Relaxed structures: GdPtBi

In GdPtBi, a fraction x of the Gd atoms was replaced by La. Every composition used one cell of 12 atoms with 4 of these sites, and the atoms and the lattice relaxed.

LaGd3Pt4Bi4 (P-43m), spin-polarized, relaxed in r2SCAN:
{"group": "P-43m", "cell": {"a": 6.795}, "sites": [["Bi", "1a", 0, 0, 0], ["Bi", "3c", 0, 0.5, 0.5], ["Gd", "3d", 0, 0, 0.5], ["La", "1b", 0.5, 0.5, 0.5], ["Pt", "4e", 0.2452, 0.2452, 0.2452]]}

LaGdPt2Bi2 (P-4m2), spin-polarized, relaxed in PBE:
{"group": "P-4m2", "cell": {"a": 4.868, "c": 6.887}, "sites": [["Bi", "1a", 0, 0, 0], ["Bi", "1c", 0.5, 0.5, 0.5], ["Gd", "1b", 0.5, 0.5, 0], ["La", "1d", 0, 0, 0.5], ["Pt", "2g", 0, 0.5, 0.7597]]}

LaGdPt2Bi2 (P-4m2), spin-polarized, relaxed in r2SCAN:
{"group": "P-4m2", "cell": {"a": 4.839, "c": 6.846}, "sites": [["Bi", "1a", 0, 0, 0], ["Bi", "1c", 0.5, 0.5, 0.5], ["Gd", "1b", 0.5, 0.5, 0], ["La", "1d", 0, 0, 0.5], ["Pt", "2g", 0, 0.5, 0.761]]}

La3GdPt4Bi4 (P-43m), spin-polarized, relaxed in r2SCAN:
{"group": "P-43m", "cell": {"a": 6.893}, "sites": [["Bi", "1b", 0.5, 0.5, 0.5], ["Bi", "3d", 0, 0, 0.5], ["Gd", "1a", 0, 0, 0], ["La", "3c", 0, 0.5, 0.5], ["Pt", "4e", 0.2437, 0.2437, 0.7563]]}

LaPtBi (F-43m), relaxed in PBE:
{"group": "F-43m", "cell": {"a": 6.972}, "sites": [["Bi", "4a", 0, 0, 0], ["La", "4b", 0, 0, 0.5], ["Pt", "4c", 0.25, 0.25, 0.25]]}
